Relaxed structures: Sr3ZrSn2O9

In Sr3ZrSn2O9, a fraction x of the Sn atoms was replaced by Hf. Every composition used one cell of 15 atoms with 2 of these sites, and the atoms and the lattice relaxed.

Sr3ZrSn2O9 (Cmmm), unstable to distortion according to a learned potential, relaxed in PW91 (SIESTA):
{"group": "Cmmm", "cell": {"a": 5.856, "b": 17.577, "c": 4.162}, "sites": [["O", "2b", 0, 0.5, 0], ["O", "4f", 0.25, 0.25, 0.5], ["O", "4i", 0, 0.168, 0], ["O", "8q", 0.2487, 0.0832, 0.5], ["Sn", "4j", 0, 0.166, 0.5], ["Sr", "2a", 0, 0, 0], ["Sr", "4i", 0, 0.3295, 0], ["Zr", "2c", 0, 0.5, 0.5]]}

Sr3ZrHfSnO9 (Amm2), unstable to distortion according to a learned potential, relaxed in PW91 (SIESTA):
{"group": "Amm2", "cell": {"a": 4.164, "b": 5.863, "c": 17.592}, "sites": [["Hf", "2b", 0.5, 0, 0.1665], ["O", "2a", 0, 0, 0.1674], ["O", "2a", 0, 0, 0.4997], ["O", "2a", 0, 0, 0.8325], ["O", "4e", 0.5, 0.2485, 0.0837], ["O", "4e", 0.5, 0.2487, 0.9166], ["O", "4e", 0.5, 0.2495, 0.7496], ["Sn", "2b", 0.5, 0, 0.8331], ["Sr", "2a", 0, 0, 0.333], ["Sr", "2a", 0, 0, 0.6702], ["Sr", "2a", 0, 0, 0.9973], ["Zr", "2b", 0.5, 0, 0.5006]]}

Sr3ZrHf2O9 (Cmmm), unstable to distortion according to a learned potential, relaxed in PBEsol (VASP):
{"group": "Cmmm", "cell": {"a": 5.81, "b": 17.432, "c": 4.108}, "sites": [["Hf", "4j", 0, 0.1671, 0.5], ["O", "2b", 0, 0.5, 0], ["O", "4f", 0.25, 0.25, 0.5], ["O", "4i", 0, 0.1682, 0], ["O", "8q", 0.2481, 0.0838, 0.5], ["Sr", "2a", 0, 0, 0], ["Sr", "4i", 0, 0.3321, 0], ["Zr", "2c", 0, 0.5, 0.5]]}

Sr3ZrHf2O9 (Cmmm), unstable to distortion according to a learned potential, relaxed in PW91 (SIESTA):
{"group": "Cmmm", "cell": {"a": 5.88, "b": 17.638, "c": 4.157}, "sites": [["Hf", "4j", 0, 0.167, 0.5], ["O", "2b", 0, 0.5, 0], ["O", "4f", 0.25, 0.25, 0.5], ["O", "4i", 0, 0.1674, 0], ["O", "8q", 0.2486, 0.0837, 0.5], ["Sr", "2a", 0, 0, 0], ["Sr", "4i", 0, 0.3327, 0], ["Zr", "2c", 0, 0.5, 0.5]]}
